Relaxed structures: Co2N

In Co2N, every Co atom was replaced by Mn, Ni or Zn. Each began in the structure of Co2N, and the atoms and the lattice relaxed within its symmetry.

Co2N (P42/mnm), unstable to distortion according to a learned potential, relaxed in r2SCAN (VASP):
{"group": "P4_2/mnm", "cell": {"a": 4.404, "c": 2.799}, "sites": [["Co", "4f", 0.2017, 0.7983, 0.5], ["N", "2a", 0, 0, 0]]}

Co2N (P42/mnm), unstable to distortion according to a learned potential, relaxed in PBEsol (VASP):
{"group": "P4_2/mnm", "cell": {"a": 4.372, "c": 2.795}, "sites": [["Co", "4f", 0.2016, 0.7984, 0.5], ["N", "2a", 0, 0, 0]]}

Co2N (P42/mnm), unstable to distortion according to a learned potential, relaxed in LDA (GPAW):
{"group": "P4_2/mnm", "cell": {"a": 4.345, "c": 2.776}, "sites": [["Co", "4f", 0.2018, 0.7982, 0.5], ["N", "2a", 0, 0, 0]]}

Co2N (P42/mnm), unstable to distortion according to a learned potential, relaxed in SCAN (GPAW):
{"group": "P4_2/mnm", "cell": {"a": 4.402, "c": 2.785}, "sites": [["Co", "4f", 0.2019, 0.7981, 0.5], ["N", "2a", 0, 0, 0]]}

Co2N (P42/mnm), unstable to distortion according to a learned potential, relaxed in BLYP (SIESTA):
{"group": "P4_2/mnm", "cell": {"a": 4.509, "c": 2.883}, "sites": [["Co", "4f", 0.2018, 0.7982, 0.5], ["N", "2a", 0, 0, 0]]}

Mn2N (P42/mnm), spin-polarized, unstable to distortion according to a learned potential, relaxed in PBEsol (VASP):
{"group": "P4_2/mnm", "cell": {"a": 4.513, "c": 2.777}, "sites": [["Mn", "4f", 0.2061, 0.7939, 0.5], ["N", "2a", 0, 0, 0]]}

Ni2N (P42/mnm), unstable to distortion according to a learned potential, relaxed in r2SCAN (VASP):
{"group": "P4_2/mnm", "cell": {"a": 4.53, "c": 2.806}, "sites": [["N", "2a", 0, 0, 0], ["Ni", "4f", 0.2049, 0.7951, 0.5]]}

Ni2N (P42/mnm), unstable to distortion according to a learned potential, relaxed in PBEsol (VASP):
{"group": "P4_2/mnm", "cell": {"a": 4.499, "c": 2.798}, "sites": [["N", "2a", 0, 0, 0], ["Ni", "4f", 0.2055, 0.7945, 0.5]]}

Zn2N (P42/mnm), unstable to distortion according to a learned potential, relaxed in PBEsol (VASP):
{"group": "P4_2/mnm", "cell": {"a": 4.883, "c": 3.147}, "sites": [["N", "2a", 0, 0, 0], ["Zn", "4f", 0.2046, 0.7954, 0.5]]}

Zn2N (P42/mnm), unstable to distortion according to a learned potential, relaxed in LDA (GPAW):
{"group": "P4_2/mnm", "cell": {"a": 4.798, "c": 3.092}, "sites": [["N", "2a", 0, 0, 0], ["Zn", "4f", 0.2051, 0.7949, 0.5]]}

Zn2N (P42/mnm), unstable to distortion according to a learned potential, relaxed in SCAN (GPAW):
{"group": "P4_2/mnm", "cell": {"a": 4.883, "c": 3.131}, "sites": [["N", "2a", 0, 0, 0], ["Zn", "4f", 0.2048, 0.7952, 0.5]]}

Zn2N (P42/mnm), unstable to distortion according to a learned potential, relaxed in BLYP (SIESTA):
{"group": "P4_2/mnm", "cell": {"a": 5.039, "c": 3.243}, "sites": [["N", "2a", 0, 0, 0], ["Zn", "4f", 0.2027, 0.7973, 0.5]]}

Zn2N (P42/mnm), held on the lattice of Co2N, relaxed in r2SCAN (VASP):
{"group": "P4_2/mnm", "cell": {"a": 4.404, "c": 2.799}, "sites": [["N", "2a", 0, 0, 0], ["Zn", "4f", 0.2084, 0.7916, 0.5]]}

Zn2N (P42/mnm), held on the lattice of Co2N, relaxed in PBEsol (VASP):
{"group": "P4_2/mnm", "cell": {"a": 4.372, "c": 2.795}, "sites": [["N", "2a", 0, 0, 0], ["Zn", "4f", 0.2081, 0.7919, 0.5]]}
